Relaxed structures: NbWGe2Si2

Films of NbWGe2Si2 with (010) faces were cut to different thicknesses. Each has the bulk's composition, and bare surfaces. Indices refer to the conventional cell of the ordered crystal (Cm). On the tetragonal axes of the simpler crystal in which Nb and W aren't told apart, (010) is of the type {100}. The in-plane lattice was held at the bulk's, and all atoms relaxed.

The (010) surface of NbWGe2Si2 (Cm), 4.9 Å film, relaxed in PBEsol (GPAW):
18
Lattice="6.5673 -0.0001 0 -3.2712 8.1618 0 0 0 16.2828" pbc="T T F"
Ge -1.655 6.747 6.418
Ge 1.688 6.83 6.42
Si 1.586 1.307 6.508
Si 4.977 1.391 6.55
Nb 1.663 4.102 6.798
W 4.916 4.092 6.947
W -0.001 0.012 8.141
Ge 3.234 2.527 8.141
Ge 0.06 2.56 8.141
Si 0.036 5.611 8.141
Si 3.26 5.655 8.141
Nb 0.011 8.152 8.141
W 4.916 4.092 9.336
Nb 1.663 4.102 9.485
Si 4.977 1.391 9.732
Si 1.586 1.307 9.775
Ge -1.655 6.747 9.864
Ge 1.688 6.83 9.863

The (010) surface of NbWGe2Si2 (Cm), 6.6 Å film, relaxed in PBEsol (GPAW):
24
Lattice="6.5673 -0.0001 0 -3.2712 8.1618 0 0 0 17.9242" pbc="T T F"
Ge -1.666 6.63 6.438
Ge 1.725 6.682 6.487
Si 1.507 1.449 6.633
Si 5.051 1.566 6.582
Nb 1.618 4.069 6.564
W -1.617 4.093 6.76
Nb 3.294 0.009 8.068
W 6.545 0.013 8.114
Ge 3.274 2.699 8.144
Si 0.019 5.439 8.109
Si 3.286 5.415 8.127
Ge 0.011 2.742 8.241
Ge -1.625 6.823 9.683
Si 4.922 1.334 9.798
Si 1.655 1.358 9.815
W 4.91 4.094 9.81
Ge 1.638 6.78 9.78
Nb 1.659 4.09 9.856
W 0.019 0.012 11.164
Si -0.128 5.53 11.291
Si 3.415 5.647 11.343
Ge 3.36 2.602 11.437
Nb -0.018 8.15 11.36
Ge -0.031 2.55 11.486

The (010) surface of NbWGe2Si2 (Cm), 8.2 Å film, relaxed in PBEsol (GPAW):
30
Lattice="6.5673 -0.0001 0 -3.2712 8.1618 0 0 0 19.5655" pbc="T T F"
Ge -1.68 6.685 6.438
Ge 1.712 6.747 6.451
Si 1.492 1.4 6.57
Si 5.056 1.499 6.561
Nb 1.651 4.079 6.595
W -1.635 4.09 6.763
Nb 3.287 0.007 8.071
Ge 3.281 2.678 8.12
Si 0.011 5.457 8.084
Si 3.298 5.462 8.112
W -0.006 0.014 8.178
Ge 0.012 2.728 8.192
Si 1.645 1.294 9.783
Si 4.922 1.306 9.783
Nb 1.676 4.098 9.783
W 4.906 4.101 9.783
Ge -1.618 6.806 9.783
Ge 1.639 6.804 9.783
W -0.006 0.014 11.387
Ge 0.012 2.728 11.373
Ge 3.281 2.678 11.446
Nb 3.287 0.007 11.494
Si 0.011 5.457 11.482
Si 3.298 5.462 11.453
W -1.635 4.09 12.803
Si 1.492 1.4 12.995
Si 5.056 1.499 13.005
Nb 1.651 4.079 12.97
Ge -1.68 6.685 13.128
Ge 1.712 6.747 13.115

The (010) surface of NbWGe2Si2 (Cm), 9.8 Å film, relaxed in PBEsol (GPAW):
36
Lattice="6.5673 -0.0001 0 -3.2712 8.1618 0 0 0 21.2069" pbc="T T F"
Nb 1.634 4.078 6.546
Ge -1.669 6.664 6.452
Ge 1.717 6.717 6.494
Si 1.519 1.426 6.62
Si 5.032 1.523 6.577
W -1.625 4.089 6.73
W -0.007 0.017 8.146
Nb 3.287 0.011 8.061
Ge 3.289 2.705 8.135
Si 0 5.44 8.098
Si 3.304 5.429 8.114
Ge 0.001 2.743 8.202
Ge -1.634 6.8 9.745
Si 1.625 1.326 9.768
Si 4.94 1.331 9.761
W -1.641 4.107 9.824
Nb 1.654 4.098 9.796
Ge 1.658 6.79 9.757
W -0.006 0.026 11.383
Nb 3.29 0.017 11.411
Ge 3.294 2.709 11.45
Si -0.011 5.407 11.439
Si 3.304 5.412 11.446
Ge 0.001 2.719 11.462
Ge -1.635 6.824 13.005
Si 4.94 1.348 13.093
Si 1.636 1.359 13.108
W -1.642 4.098 13.061
Nb 1.651 4.092 13.146
Ge 1.653 6.786 13.071
W 0.01 0.009 14.477
Si -0.116 5.506 14.587
Si 3.397 5.604 14.63
Ge 3.353 2.636 14.713
Nb -0.002 8.159 14.661
Ge -0.033 2.583 14.755
